Crystal record: Ta3Co3Rh2 (Amm2)

Ta3Co3Rh2 was built from Ta3Rh5 (Cmmm) by replacing 60% of the Rh by Co in an ordered pattern.

Structure relaxed by r2SCAN in our DFT code. Relaxed separately: the hybrid HSE06 (our DFT code), PBEsol (our DFT code) and the machine-learned potential SevenNet-0.

Computing times, on virtual CPUs of a shared AMD EPYC server
Method | k-points | One run
r2SCAN (our DFT code) | 7×7×9 | 94 s on 1 CPU
r2SCAN (VASP) | 7×7×9 | not given
PBEsol (our DFT code) | 7×7×9 | 57 s on 1 CPU
TM (VASP) | 7×7×9 | not given
r2SCAN+rVV10 (our DFT code) | 7×7×9 | 56 s on 1 CPU
HSE06 (our DFT code) | 6×6×7 | 91 s on 4 CPUs
HISS (our DFT code) | 6×6×7 | 1.7 min on 4 CPUs
SevenNet-0 | n/a | under 1 s on 1 CPU
One run is the wall time to compute the 8-atom cell from scratch, at fixed geometry with those k-points, plus any analysis of its bands, orbitals and charges, which differs between methods.

The properties listed below are for a state with no moment on Co. HSE06 tends to make a metal's bands too wide and its moments too large, so a GGA is often nearer to measurement. The density of states is a broadened average over interpolated bands, and can be 20% or more from the value at the Fermi level itself.

data_Ta3Co3Rh2
_symmetry_space_group_name_H-M 'Amm2'
_symmetry_Int_Tables_number 38
_cell_length_a 3.899
_cell_length_b 7.96
_cell_length_c 7.139
_cell_angle_alpha 90
_cell_angle_beta 90
_cell_angle_gamma 90
loop_
_atom_site_label
_atom_site_fract_x
_atom_site_fract_y
_atom_site_fract_z
Rh1 0 0 0.4896
Co1 0 0.2535 0.2482
Co2 0.5 0 0.2289
Rh2 0.5 0 0.7719
Ta1 0 0 0.0223
Ta2 0.5 0.2195 0.4954

At 0 K, r2SCAN finds no imaginary vibration at the zone centre, though SevenNet-0 finds it unstable, with imaginary vibration at the zone centre (down to 42i cm⁻¹). Its r2SCAN energy of mixing from Ta3Rh5 and Ta3Co5 in the Cmmm structure is +29 meV/atom.

Property | r2SCAN | HSE06 | PBEsol | SevenNet-0
Formation energy (eV/atom) | −0.213 | −0.130 | −0.304 | −0.311
Volume per atom (Å³) | 13.85 | 13.78 | 13.67 | 14.11
Bulk modulus (GPa) | n/a | n/a | 257 | n/a
Density of states within 0.4 eV of E_F (states/eV per atom) | 0.81 | 0.44 | 0.87 | n/a
Shear modulus (GPa) | n/a | n/a | 80 | n/a
Debye temperature from elasticity (K) | n/a | n/a | 334 | n/a

It has no band gap in r2SCAN, and the states at the Fermi level are mainly Co d and Ta d. It has none in HSE06 or HISS either.